Relaxed structures from a DFT study of Ru on In's site in InN (P63mc)

They can include metastable forms and reference structures, such as a clean host or a free molecule. Learned potentials proposed many of the starting structures, and made any amorphous part.

A periodic cell (In35N36Ru, charge +2, net moment 1 μB), relaxed in HSE06:
72
Lattice="10.6423 0 0 5.3212 9.2165 0 0 0 11.4437" pbc="T T T"
In 3.55 2.092 0.023
In 7.078 2.093 0.015
In 5.322 5.131 0.007
In 8.839 5.127 0.011
In 12.446 5.117 0.022
In 7.076 8.178 0.011
In 10.644 8.204 0.02
In 14.209 8.169 0.015
N 10.636 2.053 1.898
N 3.541 2.058 2.172
N 7.083 2.061 2.164
N 5.313 5.125 2.172
N 8.855 5.128 2.157
N 12.414 5.122 2.17
N 7.088 8.19 2.156
N 10.638 8.198 2.18
N 14.187 8.19 2.163
In 1.782 1.012 2.819
In 8.827 1.009 2.829
In 10.628 4.122 2.821
In 5.311 1.027 2.877
In 3.544 4.104 2.885
In 7.082 4.106 2.88
In 5.316 7.167 2.878
In 8.867 7.176 2.873
In 12.405 7.171 2.876
N 1.761 1.036 4.981
N 5.319 1.037 5.043
N 8.872 1.036 4.985
N 3.542 4.103 5.047
N 7.096 4.105 5.043
N 10.637 4.095 4.983
N 5.321 7.181 5.042
N 8.865 7.177 5.038
N 12.417 7.176 5.042
In 3.536 2.054 5.717
In 7.097 2.057 5.721
In 10.638 2.056 5.685
In 5.318 5.129 5.724
In 8.871 5.127 5.719
In 12.407 5.124 5.717
In 7.093 8.208 5.717
In 10.641 8.203 5.725
In 14.189 8.205 5.719
N 3.521 2.041 7.907
N 7.097 2.042 7.913
N 10.626 2.045 7.852
N 5.31 5.121 7.893
N 8.872 5.117 7.908
N 12.39 5.113 7.907
N 7.087 8.208 7.906
N 10.636 8.196 7.897
N 14.18 8.207 7.91
In 1.738 1.038 8.551
In 5.307 1.023 8.573
In 8.876 1.035 8.55
In 3.538 4.099 8.571
In 7.082 4.103 8.569
In 10.63 4.069 8.552
In 5.314 7.166 8.568
In 8.865 7.175 8.569
In 12.401 7.169 8.573
N 3.549 4.107 10.744
N 7.097 4.11 10.741
N 5.325 7.179 10.742
N 5.315 1.039 10.759
N 1.581 1.174 10.815
N 10.664 3.87 10.81
N 8.871 7.179 10.75
N 12.417 7.17 10.758
N 9.045 1.137 10.852
Ru 10.624 2.048 11.417

A periodic cell (In35N36Ru, charge +1), relaxed in HSE06:
72
Lattice="10.6423 0 0 5.3212 9.2165 0 0 0 11.4437" pbc="T T T"
In 3.53 2.076 0.007
In 7.092 2.076 0.006
In 5.314 5.127 0.001
In 8.849 5.116 0.005
In 12.421 5.109 0.006
In 7.07 8.195 0.005
In 10.635 8.2 0.008
In 14.201 8.193 0.006
N 10.631 2.05 1.946
N 3.541 2.055 2.164
N 7.079 2.057 2.164
N 5.311 5.123 2.17
N 8.851 5.127 2.161
N 12.412 5.124 2.163
N 7.085 8.188 2.161
N 10.632 8.195 2.173
N 14.181 8.189 2.164
In 1.762 1.027 2.807
In 8.855 1.027 2.812
In 10.63 4.099 2.806
In 5.31 1.026 2.865
In 3.539 4.101 2.871
In 7.082 4.102 2.87
In 5.311 7.169 2.869
In 8.859 7.172 2.866
In 12.404 7.17 2.864
N 1.76 1.035 4.98
N 5.315 1.034 5.035
N 8.87 1.036 4.984
N 3.54 4.103 5.038
N 7.093 4.103 5.038
N 10.636 4.095 4.979
N 5.317 7.178 5.036
N 8.862 7.176 5.036
N 12.413 7.175 5.034
In 3.533 2.052 5.711
In 7.097 2.053 5.713
In 10.637 2.057 5.69
In 5.316 5.129 5.72
In 8.872 5.124 5.713
In 12.403 5.122 5.713
In 7.089 8.21 5.713
In 10.638 8.201 5.72
In 14.185 8.208 5.711
N 3.522 2.042 7.896
N 7.094 2.043 7.899
N 10.629 2.049 7.853
N 5.31 5.122 7.889
N 8.87 5.116 7.899
N 12.391 5.115 7.898
N 7.084 8.21 7.899
N 10.631 8.195 7.892
N 14.178 8.207 7.896
In 1.74 1.04 8.577
In 5.308 1.026 8.571
In 8.876 1.036 8.571
In 3.535 4.098 8.57
In 7.083 4.099 8.572
In 10.63 4.073 8.577
In 5.31 7.17 8.571
In 8.858 7.172 8.571
In 12.402 7.171 8.571
N 3.543 4.105 10.741
N 7.088 4.106 10.742
N 5.315 7.174 10.743
N 8.861 7.175 10.749
N 5.312 1.038 10.754
N 1.612 1.123 10.809
N 9.01 1.116 10.806
N 10.636 3.924 10.808
N 12.413 7.17 10.753
Ru 10.623 2.05 11.402

A periodic cell (In35N36Ru, charge -3), relaxed in HSE06:
72
Lattice="10.6423 0 0 5.3212 9.2165 0 0 0 11.4437" pbc="T T T"
In 3.534 2.038 0.011
In 5.318 5.125 0.002
In 7.099 8.211 0.01
In 14.217 8.221 0
N 10.657 2.034 1.904
N 8.876 5.113 2.145
N 12.425 5.119 2.148
N 3.559 2.041 2.171
N 7.109 2.04 2.16
N 5.32 5.118 2.17
N 7.097 8.182 2.174
N 10.655 8.191 2.169
N 14.194 8.185 2.162
In 1.747 1.031 2.839
In 8.918 1.033 2.822
In 10.651 4.048 2.795
In 7.102 4.09 2.843
In 8.874 7.161 2.842
In 5.333 1.022 2.858
In 3.544 4.086 2.86
In 5.324 7.169 2.87
In 12.424 7.162 2.852
N 1.794 1.018 5.027
N 5.33 1.025 5.029
N 8.87 1.023 5.007
N 3.554 4.095 5.031
N 7.088 4.094 5.01
N 10.646 4.09 4.976
N 5.321 7.156 5.043
N 8.875 7.165 5.011
N 12.424 7.162 5.023
In 3.554 2.047 5.722
In 7.109 2.05 5.71
In 10.655 2.047 5.68
In 5.325 5.115 5.726
In 8.875 5.111 5.687
In 12.412 5.111 5.705
In 7.103 8.191 5.712
In 10.649 8.189 5.707
In 14.195 8.2 5.716
N 10.65 2.07 7.85
N 3.551 2.046 7.907
N 7.099 2.055 7.888
N 5.317 5.124 7.899
N 8.854 5.123 7.852
N 12.422 5.122 7.881
N 7.101 8.198 7.89
N 10.651 8.199 7.873
N 14.195 8.207 7.897
In 1.755 1.033 8.574
In 5.329 1.022 8.579
In 8.89 1.048 8.568
In 3.543 4.096 8.586
In 7.097 4.103 8.581
In 10.628 4.113 8.57
In 5.327 7.173 8.586
In 8.878 7.162 8.578
In 12.415 7.169 8.578
N 7.089 4.099 10.748
N 8.876 7.183 10.738
N 12.435 7.183 10.748
N 5.337 1.033 10.755
N 1.637 1.099 10.786
N 9.021 1.117 10.778
N 10.631 3.957 10.764
N 3.541 4.087 10.756
N 5.328 7.173 10.752
Ru 10.666 2.054 11.332
In 7.13 2.059 11.442
In 8.882 5.122 11.416
In 12.399 5.115 11.424
In 10.645 8.19 11.44

A periodic cell (In35N36Ru, charge -2, net moment 1 μB), relaxed in HSE06:
72
Lattice="10.6423 0 0 5.3212 9.2165 0 0 0 11.4437" pbc="T T T"
In 3.542 2.052 0.004
In 7.092 8.186 0.012
N 10.688 1.994 2.013
N 8.876 5.104 2.147
N 12.417 5.109 2.145
N 3.567 2.04 2.167
N 7.114 2.045 2.155
N 5.32 5.112 2.163
N 7.108 8.162 2.174
N 10.653 8.189 2.161
N 14.198 8.182 2.157
In 1.787 1.001 2.828
In 8.904 1.021 2.812
In 10.649 4.047 2.792
In 12.423 7.155 2.844
In 5.341 1.019 2.854
In 3.545 4.087 2.855
In 7.099 4.091 2.85
In 8.886 7.148 2.851
In 5.324 7.158 2.862
N 1.785 1.019 5.003
N 5.331 1.026 5.026
N 8.884 1.027 4.992
N 3.548 4.092 5.026
N 7.095 4.096 5.02
N 10.648 4.082 4.976
N 5.325 7.168 5.032
N 8.877 7.168 5.021
N 12.426 7.167 5.017
In 3.55 2.043 5.717
In 7.114 2.047 5.706
In 10.659 2.044 5.697
In 5.323 5.12 5.715
In 8.881 5.114 5.692
In 12.412 5.116 5.701
In 7.104 8.195 5.716
In 10.653 8.192 5.711
In 14.197 8.203 5.713
N 3.539 2.043 7.898
N 7.105 2.053 7.885
N 10.656 2.062 7.86
N 5.313 5.127 7.885
N 8.861 5.13 7.863
N 12.409 5.127 7.878
N 7.095 8.21 7.894
N 10.647 8.199 7.881
N 14.194 8.22 7.894
In 1.757 1.035 8.611
In 5.325 1.028 8.572
In 8.892 1.054 8.584
In 3.539 4.097 8.572
In 7.091 4.105 8.567
In 10.628 4.104 8.571
In 5.321 7.174 8.575
In 8.87 7.174 8.57
In 12.42 7.176 8.571
N 5.335 1.039 10.749
N 10.597 4.03 10.737
N 3.528 4.095 10.743
N 7.078 4.114 10.737
N 5.321 7.173 10.744
N 8.874 7.186 10.738
N 12.434 7.185 10.745
N 1.682 1.047 10.828
N 8.998 1.122 10.784
Ru 10.677 2.041 11.393
In 7.124 2.075 11.433
In 5.303 5.125 11.436
In 8.863 5.126 11.419
In 12.385 5.113 11.418
In 10.65 8.197 11.436
In 14.217 8.231 11.435

A periodic cell (In35N36Ru, charge +3, net moment 2 μB), relaxed in DD-RSH-CAM:
72
Lattice="10.6423 0 0 5.3212 9.2165 0 0 0 11.4437" pbc="T T T"
In 3.582 2.099 0.013
In 7.079 2.095 0.011
In 8.823 5.128 0.012
In 12.478 5.124 0.012
In 7.08 8.146 0.011
In 10.65 8.196 0.015
In 14.222 8.152 0.01
N 10.646 2.046 1.838
N 8.864 5.12 2.15
N 7.095 8.185 2.149
N 3.553 2.053 2.151
N 7.095 2.055 2.151
N 5.324 5.119 2.161
N 12.426 5.117 2.15
N 10.647 8.191 2.172
N 14.199 8.184 2.15
In 1.828 0.992 2.825
In 8.816 0.991 2.829
In 10.643 4.155 2.827
In 5.324 1.017 2.87
In 3.558 4.099 2.878
In 7.09 4.101 2.879
In 5.325 7.159 2.876
In 8.878 7.171 2.87
In 12.414 7.169 2.869
N 1.774 1.03 4.973
N 5.33 1.031 5.032
N 8.882 1.03 4.976
N 3.552 4.098 5.036
N 7.107 4.099 5.038
N 10.65 4.092 4.976
N 5.331 7.176 5.035
N 8.876 7.171 5.032
N 12.428 7.17 5.031
In 3.553 2.052 5.708
In 7.105 2.053 5.712
In 10.65 2.051 5.663
In 5.329 5.124 5.713
In 8.878 5.123 5.712
In 12.423 5.122 5.71
In 7.103 8.197 5.709
In 10.652 8.197 5.715
In 14.2 8.196 5.709
N 10.643 2.043 7.834
N 3.536 2.037 7.901
N 7.109 2.038 7.905
N 5.323 5.117 7.882
N 8.885 5.111 7.907
N 12.404 5.11 7.903
N 7.098 8.205 7.903
N 10.645 8.19 7.886
N 14.192 8.203 7.902
In 1.752 1.036 8.508
In 8.893 1.033 8.511
In 10.646 4.064 8.508
In 5.323 1.014 8.558
In 3.554 4.096 8.552
In 7.092 4.097 8.555
In 5.324 7.16 8.554
In 8.879 7.171 8.559
In 12.411 7.17 8.557
N 5.329 1.029 10.746
N 3.557 4.099 10.726
N 7.104 4.099 10.729
N 5.33 7.171 10.729
N 8.879 7.172 10.743
N 12.425 7.169 10.745
N 1.542 1.178 10.832
N 9.104 1.161 10.832
N 10.659 3.816 10.827
Ru 10.645 2.049 11.424
In 5.33 5.123 11.441

A periodic cell (In35N36Ru, charge +2, net moment 1 μB), relaxed in DD-RSH-CAM:
72
Lattice="10.6423 0 0 5.3212 9.2165 0 0 0 11.4437" pbc="T T T"
In 3.548 2.094 0.023
In 7.081 2.094 0.015
In 5.322 5.131 0.007
In 8.84 5.124 0.011
In 12.445 5.114 0.022
In 7.074 8.18 0.011
In 10.643 8.204 0.021
In 14.211 8.171 0.015
N 10.635 2.053 1.894
N 3.541 2.058 2.172
N 7.082 2.061 2.165
N 5.313 5.125 2.173
N 8.854 5.128 2.158
N 12.414 5.122 2.17
N 7.088 8.189 2.157
N 10.638 8.198 2.181
N 14.186 8.189 2.164
In 1.781 1.012 2.815
In 8.828 1.01 2.825
In 10.628 4.122 2.817
In 5.311 1.027 2.877
In 3.544 4.104 2.884
In 7.082 4.106 2.88
In 5.316 7.167 2.878
In 8.866 7.176 2.872
In 12.405 7.171 2.876
N 1.761 1.036 4.979
N 5.319 1.037 5.043
N 8.872 1.036 4.984
N 3.542 4.103 5.047
N 7.097 4.105 5.044
N 10.637 4.095 4.982
N 5.321 7.181 5.042
N 8.866 7.178 5.039
N 12.417 7.176 5.042
In 3.536 2.054 5.716
In 7.097 2.057 5.721
In 10.638 2.056 5.683
In 5.318 5.129 5.724
In 8.872 5.127 5.719
In 12.407 5.124 5.717
In 7.092 8.208 5.717
In 10.641 8.203 5.726
In 14.189 8.205 5.718
N 10.626 2.045 7.85
N 3.521 2.04 7.907
N 7.097 2.042 7.914
N 5.31 5.12 7.893
N 8.873 5.117 7.909
N 12.39 5.112 7.907
N 7.087 8.209 7.907
N 10.635 8.195 7.898
N 14.179 8.207 7.91
In 1.736 1.039 8.552
In 5.307 1.023 8.573
In 8.878 1.036 8.552
In 3.537 4.099 8.571
In 7.083 4.102 8.57
In 10.63 4.066 8.553
In 5.313 7.166 8.569
In 8.865 7.175 8.57
In 12.401 7.169 8.573
N 3.55 4.108 10.744
N 7.097 4.111 10.742
N 5.325 7.178 10.742
N 5.315 1.04 10.76
N 1.576 1.177 10.816
N 10.665 3.864 10.811
N 8.87 7.179 10.752
N 12.417 7.17 10.759
N 9.051 1.141 10.854
Ru 10.625 2.048 11.42

A periodic cell (In35N36Ru, charge +1), relaxed in DD-RSH-CAM:
72
Lattice="10.6423 0 0 5.3212 9.2165 0 0 0 11.4437" pbc="T T T"
In 3.527 2.077 0.006
In 7.096 2.076 0.006
In 5.315 5.127 0.001
In 8.85 5.113 0.004
In 12.42 5.106 0.005
In 7.068 8.197 0.004
In 10.635 8.2 0.008
In 14.203 8.195 0.005
N 10.631 2.05 1.946
N 3.541 2.055 2.164
N 7.078 2.057 2.164
N 5.31 5.123 2.17
N 8.851 5.127 2.161
N 12.412 5.124 2.163
N 7.085 8.188 2.161
N 10.632 8.195 2.173
N 14.181 8.189 2.164
In 1.761 1.027 2.804
In 8.855 1.027 2.81
In 10.629 4.099 2.803
In 5.31 1.026 2.865
In 3.539 4.1 2.87
In 7.082 4.102 2.869
In 5.311 7.169 2.868
In 8.859 7.172 2.865
In 12.404 7.17 2.864
N 1.76 1.036 4.978
N 5.316 1.034 5.035
N 8.871 1.036 4.983
N 3.541 4.103 5.038
N 7.093 4.104 5.038
N 10.637 4.095 4.978
N 5.317 7.179 5.036
N 8.863 7.177 5.036
N 12.413 7.175 5.035
In 3.533 2.052 5.71
In 7.097 2.053 5.713
In 10.637 2.057 5.689
In 5.316 5.129 5.72
In 8.872 5.124 5.713
In 12.402 5.122 5.712
In 7.089 8.21 5.712
In 10.638 8.201 5.72
In 14.186 8.208 5.711
N 3.521 2.042 7.896
N 7.094 2.042 7.9
N 10.629 2.049 7.852
N 5.309 5.122 7.89
N 8.871 5.115 7.9
N 12.39 5.115 7.898
N 7.084 8.21 7.899
N 10.631 8.195 7.893
N 14.177 8.207 7.896
In 1.739 1.04 8.579
In 5.308 1.026 8.571
In 8.877 1.036 8.573
In 3.535 4.098 8.57
In 7.083 4.099 8.571
In 10.63 4.071 8.579
In 5.31 7.171 8.571
In 8.858 7.172 8.572
In 12.402 7.17 8.571
N 3.544 4.105 10.741
N 7.088 4.106 10.742
N 5.316 7.173 10.743
N 8.86 7.175 10.75
N 5.312 1.038 10.755
N 1.608 1.126 10.81
N 9.015 1.119 10.808
N 10.636 3.919 10.809
N 12.414 7.17 10.754
Ru 10.624 2.05 11.409

A periodic cell (In35N36Ru, charge -3), relaxed in DD-RSH-CAM:
72
Lattice="10.6423 0 0 5.3212 9.2165 0 0 0 11.4437" pbc="T T T"
In 3.533 2.04 0.01
In 5.32 5.125 0.001
In 7.097 8.213 0.008
In 14.219 8.219 -0.001
N 10.655 2.036 1.909
N 8.876 5.114 2.145
N 12.425 5.119 2.147
N 3.558 2.041 2.17
N 7.108 2.04 2.16
N 5.32 5.118 2.169
N 7.096 8.183 2.171
N 10.654 8.191 2.168
N 14.195 8.185 2.162
In 1.749 1.03 2.836
In 8.914 1.031 2.821
In 7.101 4.09 2.843
In 10.65 4.053 2.796
In 8.873 7.162 2.842
In 5.332 1.022 2.858
In 3.545 4.086 2.859
In 5.324 7.169 2.869
In 12.423 7.162 2.852
N 1.792 1.02 5.023
N 5.33 1.025 5.029
N 8.871 1.024 5.005
N 3.554 4.095 5.03
N 7.089 4.093 5.011
N 10.646 4.088 4.976
N 5.321 7.158 5.042
N 8.874 7.164 5.012
N 12.424 7.162 5.023
In 3.553 2.046 5.721
In 7.109 2.05 5.71
In 10.654 2.047 5.681
In 5.326 5.116 5.725
In 8.876 5.111 5.688
In 12.413 5.111 5.705
In 7.103 8.192 5.71
In 10.649 8.19 5.706
In 14.195 8.2 5.715
N 3.551 2.046 7.906
N 7.1 2.054 7.889
N 10.649 2.069 7.851
N 5.318 5.123 7.897
N 8.857 5.122 7.855
N 12.42 5.121 7.883
N 7.101 8.199 7.89
N 10.65 8.198 7.874
N 14.194 8.207 7.898
In 1.754 1.033 8.573
In 5.329 1.022 8.578
In 8.891 1.047 8.57
In 3.544 4.096 8.584
In 7.098 4.102 8.579
In 10.629 4.109 8.572
In 5.327 7.173 8.584
In 8.878 7.161 8.577
In 12.415 7.168 8.577
N 7.091 4.099 10.747
N 8.874 7.182 10.739
N 12.435 7.183 10.748
N 5.337 1.033 10.755
N 1.63 1.106 10.787
N 9.025 1.117 10.783
N 10.636 3.947 10.77
N 3.543 4.088 10.754
N 5.328 7.173 10.75
Ru 10.662 2.053 11.346
In 7.131 2.06 11.442
In 8.883 5.12 11.416
In 12.402 5.114 11.424
In 10.645 8.19 11.44

A periodic cell (In35N36Ru, charge -2, net moment 1 μB), relaxed in DD-RSH-CAM:
72
Lattice="10.6423 0 0 5.3212 9.2165 0 0 0 11.4437" pbc="T T T"
In 3.538 2.052 0.001
In 7.089 8.187 0.009
N 10.68 1.992 2.016
N 8.875 5.105 2.147
N 12.417 5.109 2.145
N 3.563 2.039 2.165
N 7.113 2.044 2.156
N 5.32 5.11 2.164
N 7.106 8.162 2.172
N 10.651 8.189 2.161
N 14.198 8.18 2.158
In 1.784 1 2.824
In 8.9 1.017 2.813
In 10.647 4.048 2.79
In 8.884 7.149 2.849
In 12.421 7.155 2.843
In 5.338 1.02 2.852
In 3.545 4.086 2.853
In 7.099 4.09 2.85
In 5.324 7.156 2.862
N 1.782 1.02 5
N 5.331 1.028 5.027
N 8.884 1.027 4.993
N 3.548 4.091 5.026
N 7.097 4.095 5.021
N 10.648 4.082 4.974
N 5.325 7.168 5.033
N 8.877 7.168 5.02
N 12.426 7.168 5.018
In 3.549 2.042 5.716
In 7.114 2.046 5.708
In 10.657 2.045 5.697
In 5.323 5.119 5.714
In 8.881 5.115 5.691
In 12.412 5.116 5.699
In 7.104 8.197 5.715
In 10.652 8.193 5.71
In 14.197 8.203 5.713
N 3.538 2.042 7.898
N 7.109 2.05 7.889
N 10.655 2.065 7.861
N 5.314 5.124 7.884
N 8.863 5.13 7.863
N 12.41 5.128 7.877
N 7.094 8.211 7.893
N 10.647 8.2 7.881
N 14.195 8.22 7.895
In 1.755 1.035 8.611
In 5.326 1.028 8.572
In 8.897 1.053 8.59
In 3.539 4.097 8.57
In 7.092 4.104 8.567
In 10.63 4.106 8.571
In 5.322 7.172 8.574
In 8.869 7.175 8.568
In 12.421 7.177 8.57
N 5.336 1.04 10.75
N 10.601 4.042 10.737
N 3.53 4.095 10.742
N 7.083 4.113 10.737
N 5.323 7.168 10.743
N 8.873 7.19 10.738
N 12.434 7.19 10.744
N 1.676 1.047 10.829
N 9.005 1.114 10.794
Ru 10.675 2.045 11.406
In 7.13 2.073 11.434
In 5.306 5.121 11.436
In 8.865 5.13 11.417
In 12.389 5.118 11.416
In 10.65 8.199 11.435
In 14.221 8.226 11.437
